Computed properties of Sr5Se4Te (I4/m)

The starting structure is a calculated one from the Alexandria database (agm006090710).

Method
Structure relaxed by HSE06 in our DFT code. Relaxed separately: r2SCAN (our DFT code), the machine-learned potential MACE-MPA-0 and r2SCAN+D3(BJ) (our DFT code).

Computing times, on virtual CPUs of a shared AMD EPYC server
Method | k-points | One run
HSE06 (our DFT code) | 4×4×4 | 61 s on 4 CPUs
HSE06 (VASP) | 3×3×3 | not given
r2SCAN (our DFT code) | 4×4×4 | 55 s on 1 CPU
r2SCAN+D3(BJ) (our DFT code) | 4×4×4 | 35 s on 1 CPU
HSEsol (VASP) | 3×3×3 | not given
MACE-MPA-0 | n/a | under 1 s on 1 CPU
One run is the wall time to compute the 10-atom cell from scratch, at fixed geometry with those k-points, plus any analysis of its bands, orbitals and charges, which differs between methods. Semilocal runs correct the energies, forces and stresses of HSE06 (VASP) and HSEsol (VASP) for a coarse k-mesh, and a single run's time leaves them out.

Spin-orbit coupling is left out of the properties listed below, though the crystal holds Te.

Properties
Property | Method and value
Band gap (eV) | HSE06 gives 2.92, r2SCAN gives 2.53, r2SCAN+D3(BJ) gives 2.49
Formation energy (eV/atom) | HSE06 gives −2.185, r2SCAN gives −2.296, MACE-MPA-0 gives −2.000, r2SCAN+D3(BJ) gives −2.325
Volume per atom (Å³) | HSE06 gives 32.18, r2SCAN gives 32.24, MACE-MPA-0 gives 32.54, r2SCAN+D3(BJ) gives 31.66
Bulk modulus (GPa) | MACE-MPA-0 gives 39
Harmonic-mean hole mass (m_e) | r2SCAN gives 0.46, r2SCAN+D3(BJ) gives 0.45
Shear modulus (GPa) | MACE-MPA-0 gives 26
Debye temperature from elasticity (K) | MACE-MPA-0 gives 248
Highest TO phonon at Γ (cm⁻¹) | MACE-MPA-0 gives 154

In HSE06 the gap is indirect; the valence edge is mainly Se p and Te p.

Stability
At 0 K, PBEsol in our DFT code finds no imaginary vibration at the zone centre.

Structure
The crystal is tetragonal (I4/m). Its primitive cell in extended XYZ format, in Å:
10
Lattice="-5.0242 5.0242 3.1868 5.0242 -5.0242 3.1868 5.0242 5.0242 -3.1868" pbc="T T T"
Se 7.024 1.029 0
Se -2 3.995 3.187
Se 1.029 3.024 0
Se 3.995 2 3.187
Sr 0 0 0
Sr 3.97 1.916 0
Sr 1.054 3.109 3.187
Sr 1.916 6.078 0
Sr 3.109 -1.054 3.187
Te 0 0 3.187